Relaxed structures: ScCuO2

In ScCuO2, one O atom in 16 was replaced by Si or Ge. All runs used one cell of 32 atoms, in which the atoms and the lattice relaxed.

Si substituting for O in ScCuO2 (P63/mmc), 1 in 16, relaxed in r2SCAN:
32
Lattice="6.4841 0.0172 0.1137 -3.227 5.5832 -0.1571 0.2041 -0.2071 11.2949" pbc="T T T"
Sc 6.389 0.159 0.196
O -1.679 4.796 0.841
O 1.499 4.847 0.839
O 3.122 2.053 0.924
Si -0.145 2.322 2.078
Cu 4.119 1.965 2.654
Cu 1.222 4.066 2.657
Cu -1.537 4.503 2.664
Cu 5.999 0.436 3.337
O 1.912 4.583 4.439
O 3.456 1.69 4.523
O -1.451 4.544 4.517
O 0.249 1.569 4.698
Sc -1.405 2.624 5.431
Sc 1.844 2.637 5.444
Sc 0.218 5.464 5.466
Sc -2.988 5.441 5.709
O 0.215 3.605 6.473
O 3.427 3.522 6.59
O 1.887 0.841 6.676
O 4.999 0.821 6.711
Cu 0.184 3.564 8.306
Cu 3.399 3.584 8.396
Cu 1.772 0.907 8.486
Cu 5.043 0.896 8.523
O 0.127 3.619 10.137
O 3.386 3.731 10.206
O 1.677 0.877 10.302
O 5.066 0.889 10.345
Sc 1.782 2.787 11.176
Sc 4.913 2.783 11.168
Sc 3.362 -0.026 11.29

Si substituting for O in ScCuO2 (P63/mmc), 1 in 16, relaxed in PBEsol:
32
Lattice="6.4654 0.0218 0.1155 -3.2139 5.5643 -0.1505 0.2087 -0.1935 11.1665" pbc="T T T"
Sc 6.362 0.168 0.253
O -1.661 4.787 0.831
O 1.468 4.825 0.836
O 3.096 2.038 0.924
Si -0.123 2.332 2.106
Cu 4.12 1.956 2.615
Cu 1.247 4.098 2.632
Cu -1.513 4.449 2.642
Cu 6.023 0.405 3.293
O 1.916 4.573 4.403
O 3.441 1.682 4.457
O -1.444 4.558 4.484
O 0.263 1.571 4.6
Sc -1.399 2.622 5.315
Sc 1.845 2.641 5.373
Sc 0.223 5.457 5.421
Sc -2.972 5.432 5.664
O 0.215 3.585 6.388
O 3.427 3.513 6.512
O 4.992 0.849 6.629
O 1.882 0.861 6.6
Cu 0.173 3.499 8.208
Cu 3.41 3.568 8.312
Cu 1.721 0.954 8.394
Cu 5.075 0.961 8.433
O 0.123 3.608 10.026
O 3.382 3.746 10.112
O 1.646 0.889 10.198
O 5.068 0.906 10.247
Sc 1.784 2.793 11.035
Sc 3.346 -0.008 11.141
Sc 4.897 2.793 11.077

Ge substituting for O in ScCuO2 (P63/mmc), 1 in 16, relaxed in r2SCAN:
32
Lattice="6.4778 0.0038 -0.0337 -3.2356 5.5596 0.1195 -0.0609 0.2139 11.4299" pbc="T T T"
Sc 4.911 2.686 0.133
O 3.295 1.717 0.924
O 1.759 4.551 0.983
O -1.574 4.586 1.055
Ge 0.263 1.571 2.114
Cu 2.47 1.943 2.783
Cu 1.833 4.786 2.824
Cu -1.719 4.781 2.904
Cu 4.908 2.013 3.334
O 3.324 2.082 4.611
O 1.631 4.855 4.677
O -1.64 4.809 4.774
O -0.101 2.113 4.921
Sc 3.241 0.193 5.621
Sc 1.602 2.975 5.637
Sc -0.009 0.221 5.687
Sc -1.599 3.003 5.985
O 1.669 1.106 6.671
O 4.806 1.058 6.747
O 3.17 3.902 6.772
O 0.055 3.954 6.841
Cu 1.669 1.121 8.493
Cu 4.834 1.082 8.56
Cu 3.203 3.825 8.574
Cu 0.052 3.867 8.668
O 1.637 1.079 10.317
O 4.895 1.119 10.379
O 3.306 3.794 10.385
O -0.008 3.783 10.503
Sc -3.205 5.636 11.278
Sc 1.699 2.911 11.37
Sc 0.03 5.69 11.498

Ge substituting for O in ScCuO2 (P63/mmc), 1 in 16, relaxed in PBEsol:
32
Lattice="6.4483 0.0064 -0.0357 -3.2186 5.5327 0.1275 -0.0645 0.2289 11.3323" pbc="T T T"
Sc 4.893 2.667 0.205
O 3.261 1.689 0.938
O 1.755 4.527 0.965
O -1.575 4.579 1.052
Ge 0.294 1.494 2.116
Cu 2.519 1.929 2.762
Cu 1.871 4.833 2.792
Cu -1.727 4.76 2.892
Cu 4.919 2.062 3.31
O 3.299 2.092 4.578
O 1.612 4.851 4.635
O -1.634 4.779 4.75
O -0.117 2.126 4.851
Sc -0.02 0.229 5.617
Sc 3.218 0.203 5.568
Sc 1.589 2.976 5.569
Sc -1.6 3 5.962
O 1.644 1.117 6.597
O 4.783 1.059 6.687
O 3.138 3.901 6.716
O 0.056 3.941 6.791
Cu 1.645 1.15 8.409
Cu 4.812 1.107 8.491
Cu 3.176 3.799 8.509
Cu 0.051 3.835 8.609
O 1.63 1.092 10.219
O 4.864 1.151 10.301
O 3.304 3.766 10.31
O -0.028 3.761 10.434
Sc -3.195 5.616 11.154
Sc 1.685 2.914 11.272
Sc 0.026 5.672 11.396
